Relaxed structures: HfZr3CN3

In HfZr3CN3, every Zr atom was replaced by Nb or Ta. Each began in the structure of HfZr3CN3, and the atoms and the lattice relaxed within its symmetry.

HfZr3CN3 (P3m1), relaxed in r2SCAN+SOC (our DFT code):
{"group": "P3m1", "cell": {"a": 3.198, "c": 11.022}, "sites": [["C", "1a", 0, 0, 0.4995], ["Hf", "1b", "1/3", "2/3", 0.124], ["N", "1a", 0, 0, 0.0023], ["N", "1a", 0, 0, 0.243], ["N", "1a", 0, 0, 0.7551], ["Zr", "1b", "1/3", "2/3", 0.6229], ["Zr", "1c", "2/3", "1/3", 0.3768], ["Zr", "1c", "2/3", "1/3", 0.8764]]}

HfZr3CN3 (P3m1), relaxed in optB88-vdW (CP2K):
{"group": "P3m1", "cell": {"a": 3.209, "c": 11.082}, "sites": [["C", "1a", 0, 0, 0.4994], ["Hf", "1b", "1/3", "2/3", 0.1242], ["N", "1a", 0, 0, 0.0033], ["N", "1a", 0, 0, 0.2422], ["N", "1a", 0, 0, 0.755], ["Zr", "1b", "1/3", "2/3", 0.6231], ["Zr", "1c", "2/3", "1/3", 0.3763], ["Zr", "1c", "2/3", "1/3", 0.8764]]}

HfNb3CN3 (P3m1), relaxed in PBEsol (our DFT code):
{"group": "P3m1", "cell": {"a": 3.029, "c": 10.874}, "sites": [["C", "1a", 0, 0, 0.5001], ["Hf", "1b", "1/3", "2/3", 0.1268], ["N", "1a", 0, 0, 0.2505], ["N", "1a", 0, 0, 0.7527], ["N", "1a", 0, 0, 0.9965], ["Nb", "1b", "1/3", "2/3", 0.6219], ["Nb", "1c", "2/3", "1/3", 0.377], ["Nb", "1c", "2/3", "1/3", 0.8745]]}

HfNb3CN3 (P3m1), relaxed in r2SCAN+SOC (our DFT code):
{"group": "P3m1", "cell": {"a": 3.045, "c": 10.972}, "sites": [["C", "1a", 0, 0, 0.4997], ["Hf", "1b", "1/3", "2/3", 0.127], ["N", "1a", 0, 0, 0.2495], ["N", "1a", 0, 0, 0.7532], ["N", "1a", 0, 0, 0.9975], ["Nb", "1b", "1/3", "2/3", 0.6213], ["Nb", "1c", "2/3", "1/3", 0.377], ["Nb", "1c", "2/3", "1/3", 0.8749]]}

HfTa3CN3 (P3m1), relaxed in PBEsol (our DFT code) (doubtful: two programs disagree under PBEsol):
{"group": "P3m1", "cell": {"a": 3.018, "c": 10.921}, "sites": [["C", "1a", 0, 0, 0.5002], ["Hf", "1b", "1/3", "2/3", 0.1269], ["N", "1a", 0, 0, 0.2519], ["N", "1a", 0, 0, 0.7524], ["N", "1a", 0, 0, 0.9955], ["Ta", "1b", "1/3", "2/3", 0.6213], ["Ta", "1c", "2/3", "1/3", 0.377], ["Ta", "1c", "2/3", "1/3", 0.8748]]}

HfTa3CN3 (P3m1), relaxed in r2SCAN+SOC (our DFT code):
{"group": "P3m1", "cell": {"a": 3.028, "c": 11.007}, "sites": [["C", "1a", 0, 0, 0.4999], ["Hf", "1b", "1/3", "2/3", 0.1272], ["N", "1a", 0, 0, 0.2517], ["N", "1a", 0, 0, 0.7525], ["N", "1a", 0, 0, 0.9959], ["Ta", "1b", "1/3", "2/3", 0.6206], ["Ta", "1c", "2/3", "1/3", 0.3771], ["Ta", "1c", "2/3", "1/3", 0.875]]}

HfTa3CN3 (P3m1), relaxed in optB88-vdW (CP2K):
{"group": "P3m1", "cell": {"a": 3.035, "c": 11.024}, "sites": [["C", "1a", 0, 0, 0.4999], ["Hf", "1b", "1/3", "2/3", 0.1271], ["N", "1a", 0, 0, 0.2515], ["N", "1a", 0, 0, 0.7524], ["N", "1a", 0, 0, 0.9961], ["Ta", "1b", "1/3", "2/3", 0.621], ["Ta", "1c", "2/3", "1/3", 0.377], ["Ta", "1c", "2/3", "1/3", 0.875]]}

HfNb3CN3 (P3m1), held on the lattice of HfZr3CN3, relaxed in r2SCAN (our DFT code):
{"group": "P3m1", "cell": {"a": 3.199, "c": 11.023}, "sites": [["C", "1a", 0, 0, 0.4992], ["Hf", "1b", "1/3", "2/3", 0.1279], ["N", "1a", 0, 0, 0.2477], ["N", "1a", 0, 0, 0.7546], ["N", "1a", 0, 0, 0.9981], ["Nb", "1b", "1/3", "2/3", 0.6203], ["Nb", "1c", "2/3", "1/3", 0.3774], ["Nb", "1c", "2/3", "1/3", 0.8749]]}

HfNb3CN3 (P3m1), held on the lattice of HfZr3CN3, relaxed in PBEsol (our DFT code):
{"group": "P3m1", "cell": {"a": 3.177, "c": 10.927}, "sites": [["C", "1a", 0, 0, 0.4997], ["Hf", "1b", "1/3", "2/3", 0.1276], ["N", "1a", 0, 0, 0.2491], ["N", "1a", 0, 0, 0.7538], ["N", "1a", 0, 0, 0.9969], ["Nb", "1b", "1/3", "2/3", 0.6209], ["Nb", "1c", "2/3", "1/3", 0.3776], ["Nb", "1c", "2/3", "1/3", 0.8744]]}

HfNb3CN3 (P3m1), held on the lattice of HfZr3CN3, relaxed in r2SCAN+SOC (our DFT code):
{"group": "P3m1", "cell": {"a": 3.198, "c": 11.022}, "sites": [["C", "1a", 0, 0, 0.4991], ["Hf", "1b", "1/3", "2/3", 0.1279], ["N", "1a", 0, 0, 0.2476], ["N", "1a", 0, 0, 0.7546], ["N", "1a", 0, 0, 0.9982], ["Nb", "1b", "1/3", "2/3", 0.6203], ["Nb", "1c", "2/3", "1/3", 0.3773], ["Nb", "1c", "2/3", "1/3", 0.875]]}
